Relaxed structures: LaPd3B

In LaPd3B at 4 GPa, every Pd atom was replaced by Zn, Rh or Pt. Each began in the structure of LaPd3B, and the atoms and the lattice relaxed at 4 GPa within its symmetry.

LaPd3B (Pm-3m), at 4 GPa, relaxed in PBE (GPAW):
{"group": "Pm-3m", "cell": {"a": 4.372}, "sites": [["B", "1b", 0.5, 0.5, 0.5], ["La", "1a", 0, 0, 0], ["Pd", "3c", 0, 0.5, 0.5]]}

LaZn3B (Pm-3m), at 4 GPa, relaxed in PBE (GPAW):
{"group": "Pm-3m", "cell": {"a": 4.384}, "sites": [["B", "1b", 0.5, 0.5, 0.5], ["La", "1a", 0, 0, 0], ["Zn", "3c", 0, 0.5, 0.5]]}

LaZn3B (Pm-3m), at 4 GPa, relaxed in PBEsol (VASP):
{"group": "Pm-3m", "cell": {"a": 4.324}, "sites": [["B", "1b", 0.5, 0.5, 0.5], ["La", "1a", 0, 0, 0], ["Zn", "3c", 0, 0.5, 0.5]]}

LaZn3B (Pm-3m), at 4 GPa, relaxed in r2SCAN (VASP):
{"group": "Pm-3m", "cell": {"a": 4.363}, "sites": [["B", "1b", 0.5, 0.5, 0.5], ["La", "1a", 0, 0, 0], ["Zn", "3c", 0, 0.5, 0.5]]}

LaRh3B (Pm-3m), at 4 GPa, relaxed in PBE (GPAW):
{"group": "Pm-3m", "cell": {"a": 4.259}, "sites": [["B", "1b", 0.5, 0.5, 0.5], ["La", "1a", 0, 0, 0], ["Rh", "3c", 0, 0.5, 0.5]]}

LaRh3B (Pm-3m), at 4 GPa, relaxed in PBEsol (VASP):
{"group": "Pm-3m", "cell": {"a": 4.194}, "sites": [["B", "1b", 0.5, 0.5, 0.5], ["La", "1a", 0, 0, 0], ["Rh", "3c", 0, 0.5, 0.5]]}

LaRh3B (Pm-3m), at 4 GPa, relaxed in r2SCAN (VASP):
{"group": "Pm-3m", "cell": {"a": 4.229}, "sites": [["B", "1b", 0.5, 0.5, 0.5], ["La", "1a", 0, 0, 0], ["Rh", "3c", 0, 0.5, 0.5]]}

LaPt3B (Pm-3m), at 4 GPa, relaxed in PBE (GPAW):
{"group": "Pm-3m", "cell": {"a": 4.393}, "sites": [["B", "1b", 0.5, 0.5, 0.5], ["La", "1a", 0, 0, 0], ["Pt", "3c", 0, 0.5, 0.5]]}

LaPt3B (Pm-3m), at 4 GPa, relaxed in PBEsol (VASP):
{"group": "Pm-3m", "cell": {"a": 4.337}, "sites": [["B", "1b", 0.5, 0.5, 0.5], ["La", "1a", 0, 0, 0], ["Pt", "3c", 0, 0.5, 0.5]]}

LaPt3B (Pm-3m), at 4 GPa, relaxed in r2SCAN (VASP):
{"group": "Pm-3m", "cell": {"a": 4.374}, "sites": [["B", "1b", 0.5, 0.5, 0.5], ["La", "1a", 0, 0, 0], ["Pt", "3c", 0, 0.5, 0.5]]}
